Relaxed structures: HfNi2As2

In HfNi2As2, every Hf atom was replaced by Ti, Zr or Ta. Each began in the structure of HfNi2As2, and the atoms and the lattice relaxed within its symmetry.

HfNi2As2 (P-3m1), relaxed in LDA (VASP):
{"group": "P-3m1", "cell": {"a": 3.895, "c": 5.781}, "sites": [["As", "2d", "1/3", "2/3", 0.7273], ["Hf", "1a", 0, 0, 0], ["Ni", "2d", "1/3", "2/3", 0.319]]}

HfNi2As2 (P-3m1), relaxed in vdW-DF3-opt2 (Quantum ESPRESSO):
{"group": "P-3m1", "cell": {"a": 3.963, "c": 5.847}, "sites": [["As", "2d", "1/3", "2/3", 0.7278], ["Hf", "1a", 0, 0, 0], ["Ni", "2d", "1/3", "2/3", 0.3154]]}

HfNi2As2 (P-3m1), relaxed in HSE06 (our DFT code):
{"group": "P-3m1", "cell": {"a": 3.945, "c": 5.842}, "sites": [["As", "2d", "1/3", "2/3", 0.724], ["Hf", "1a", 0, 0, 0], ["Ni", "2d", "1/3", "2/3", 0.3152]]}

HfNi2As2 (P-3m1), relaxed in vdW-DF-cx (SIESTA):
{"group": "P-3m1", "cell": {"a": 3.97, "c": 5.846}, "sites": [["As", "2d", "1/3", "2/3", 0.7297], ["Hf", "1a", 0, 0, 0], ["Ni", "2d", "1/3", "2/3", 0.317]]}

TiNi2As2 (P-3m1), relaxed in PBEsol (our DFT code):
{"group": "P-3m1", "cell": {"a": 3.818, "c": 5.798}, "sites": [["As", "2d", "1/3", "2/3", 0.7503], ["Ni", "2d", "1/3", "2/3", 0.3464], ["Ti", "1a", 0, 0, 0]]}

TiNi2As2 (P-3m1), relaxed in LDA (VASP):
{"group": "P-3m1", "cell": {"a": 3.818, "c": 5.674}, "sites": [["As", "2d", "1/3", "2/3", 0.747], ["Ni", "2d", "1/3", "2/3", 0.3351], ["Ti", "1a", 0, 0, 0]]}

TiNi2As2 (P-3m1), relaxed in vdW-DF3-opt2 (Quantum ESPRESSO):
{"group": "P-3m1", "cell": {"a": 3.892, "c": 5.737}, "sites": [["As", "2d", "1/3", "2/3", 0.747], ["Ni", "2d", "1/3", "2/3", 0.3312], ["Ti", "1a", 0, 0, 0]]}

TiNi2As2 (P-3m1), relaxed in r2SCAN+rVV10 (our DFT code):
{"group": "P-3m1", "cell": {"a": 3.85, "c": 5.764}, "sites": [["As", "2d", "1/3", "2/3", 0.7462], ["Ni", "2d", "1/3", "2/3", 0.3373], ["Ti", "1a", 0, 0, 0]]}

TiNi2As2 (P-3m1), relaxed in HSE06 (our DFT code):
{"group": "P-3m1", "cell": {"a": 3.888, "c": 5.63}, "sites": [["As", "2d", "1/3", "2/3", 0.7419], ["Ni", "2d", "1/3", "2/3", 0.3184], ["Ti", "1a", 0, 0, 0]]}

TiNi2As2 (P-3m1), relaxed in vdW-DF-cx (SIESTA):
{"group": "P-3m1", "cell": {"a": 3.902, "c": 5.722}, "sites": [["As", "2d", "1/3", "2/3", 0.7471], ["Ni", "2d", "1/3", "2/3", 0.3292], ["Ti", "1a", 0, 0, 0]]}

ZrNi2As2 (P-3m1), relaxed in PBEsol (our DFT code):
{"group": "P-3m1", "cell": {"a": 3.91, "c": 5.939}, "sites": [["As", "2d", "1/3", "2/3", 0.7289], ["Ni", "2d", "1/3", "2/3", 0.3313], ["Zr", "1a", 0, 0, 0]]}

ZrNi2As2 (P-3m1), relaxed in LDA (VASP):
{"group": "P-3m1", "cell": {"a": 3.886, "c": 5.896}, "sites": [["As", "2d", "1/3", "2/3", 0.7278], ["Ni", "2d", "1/3", "2/3", 0.3301], ["Zr", "1a", 0, 0, 0]]}

ZrNi2As2 (P-3m1), relaxed in vdW-DF3-opt2 (Quantum ESPRESSO):
{"group": "P-3m1", "cell": {"a": 3.954, "c": 5.959}, "sites": [["As", "2d", "1/3", "2/3", 0.7289], ["Ni", "2d", "1/3", "2/3", 0.3271], ["Zr", "1a", 0, 0, 0]]}

ZrNi2As2 (P-3m1), relaxed in r2SCAN+rVV10 (our DFT code):
{"group": "P-3m1", "cell": {"a": 3.918, "c": 5.983}, "sites": [["As", "2d", "1/3", "2/3", 0.7285], ["Ni", "2d", "1/3", "2/3", 0.3329], ["Zr", "1a", 0, 0, 0]]}

ZrNi2As2 (P-3m1), relaxed in HSE06 (our DFT code):
{"group": "P-3m1", "cell": {"a": 3.942, "c": 5.905}, "sites": [["As", "2d", "1/3", "2/3", 0.7237], ["Ni", "2d", "1/3", "2/3", 0.3208], ["Zr", "1a", 0, 0, 0]]}

ZrNi2As2 (P-3m1), relaxed in vdW-DF-cx (SIESTA):
{"group": "P-3m1", "cell": {"a": 3.959, "c": 5.944}, "sites": [["As", "2d", "1/3", "2/3", 0.7305], ["Ni", "2d", "1/3", "2/3", 0.3272], ["Zr", "1a", 0, 0, 0]]}

TaNi2As2 (P-3m1), unstable to distortion according to a learned potential, relaxed in PBEsol (our DFT code):
{"group": "P-3m1", "cell": {"a": 3.905, "c": 5.626}, "sites": [["As", "2d", "1/3", "2/3", 0.7256], ["Ni", "2d", "1/3", "2/3", 0.2962], ["Ta", "1a", 0, 0, 0]]}

TaNi2As2 (P-3m1), unstable to distortion according to a learned potential, relaxed in LDA (VASP):
{"group": "P-3m1", "cell": {"a": 3.879, "c": 5.597}, "sites": [["As", "2d", "1/3", "2/3", 0.7248], ["Ni", "2d", "1/3", "2/3", 0.2964], ["Ta", "1a", 0, 0, 0]]}

TaNi2As2 (P-3m1), unstable to distortion according to a learned potential, relaxed in vdW-DF3-opt2 (Quantum ESPRESSO):
{"group": "P-3m1", "cell": {"a": 3.947, "c": 5.651}, "sites": [["As", "2d", "1/3", "2/3", 0.7245], ["Ni", "2d", "1/3", "2/3", 0.2898], ["Ta", "1a", 0, 0, 0]]}

TaNi2As2 (P-3m1), unstable to distortion according to a learned potential, relaxed in r2SCAN+rVV10 (our DFT code):
{"group": "P-3m1", "cell": {"a": 3.905, "c": 5.656}, "sites": [["As", "2d", "1/3", "2/3", 0.7269], ["Ni", "2d", "1/3", "2/3", 0.2986], ["Ta", "1a", 0, 0, 0]]}

TaNi2As2 (P-3m1), unstable to distortion according to a learned potential, relaxed in HSE06 (our DFT code):
{"group": "P-3m1", "cell": {"a": 3.905, "c": 5.662}, "sites": [["As", "2d", "1/3", "2/3", 0.7275], ["Ni", "2d", "1/3", "2/3", 0.2989], ["Ta", "1a", 0, 0, 0]]}

TaNi2As2 (P-3m1), unstable to distortion according to a learned potential, relaxed in vdW-DF-cx (SIESTA):
{"group": "P-3m1", "cell": {"a": 3.955, "c": 5.639}, "sites": [["As", "2d", "1/3", "2/3", 0.7254], ["Ni", "2d", "1/3", "2/3", 0.29], ["Ta", "1a", 0, 0, 0]]}

TaNi2As2 (P-3m1), held on the lattice of HfNi2As2, relaxed in r2SCAN (our DFT code):
{"group": "P-3m1", "cell": {"a": 3.935, "c": 5.898}, "sites": [["As", "2d", "1/3", "2/3", 0.7298], ["Ni", "2d", "1/3", "2/3", 0.3016], ["Ta", "1a", 0, 0, 0]]}

TaNi2As2 (P-3m1), held on the lattice of HfNi2As2, relaxed in PBEsol (our DFT code):
{"group": "P-3m1", "cell": {"a": 3.922, "c": 5.833}, "sites": [["As", "2d", "1/3", "2/3", 0.7282], ["Ni", "2d", "1/3", "2/3", 0.3017], ["Ta", "1a", 0, 0, 0]]}

TaNi2As2 (P-3m1), held on the lattice of HfNi2As2, relaxed in LDA (VASP):
{"group": "P-3m1", "cell": {"a": 3.895, "c": 5.781}, "sites": [["As", "2d", "1/3", "2/3", 0.7272], ["Ni", "2d", "1/3", "2/3", 0.3017], ["Ta", "1a", 0, 0, 0]]}

TaNi2As2 (P-3m1), held on the lattice of HfNi2As2, relaxed in vdW-DF3-opt2 (Quantum ESPRESSO):
{"group": "P-3m1", "cell": {"a": 3.963, "c": 5.847}, "sites": [["As", "2d", "1/3", "2/3", 0.7261], ["Ni", "2d", "1/3", "2/3", 0.2923], ["Ta", "1a", 0, 0, 0]]}

TaNi2As2 (P-3m1), held on the lattice of HfNi2As2, relaxed in r2SCAN+rVV10 (our DFT code):
{"group": "P-3m1", "cell": {"a": 3.924, "c": 5.873}, "sites": [["As", "2d", "1/3", "2/3", 0.7296], ["Ni", "2d", "1/3", "2/3", 0.3029], ["Ta", "1a", 0, 0, 0]]}

TaNi2As2 (P-3m1), held on the lattice of HfNi2As2, relaxed in HSE06 (our DFT code):
{"group": "P-3m1", "cell": {"a": 3.945, "c": 5.843}, "sites": [["As", "2d", "1/3", "2/3", 0.7292], ["Ni", "2d", "1/3", "2/3", 0.2973], ["Ta", "1a", 0, 0, 0]]}

TaNi2As2 (P-3m1), held on the lattice of HfNi2As2, relaxed in vdW-DF-cx (SIESTA):
{"group": "P-3m1", "cell": {"a": 3.971, "c": 5.84}, "sites": [["As", "2d", "1/3", "2/3", 0.727], ["Ni", "2d", "1/3", "2/3", 0.2929], ["Ta", "1a", 0, 0, 0]]}
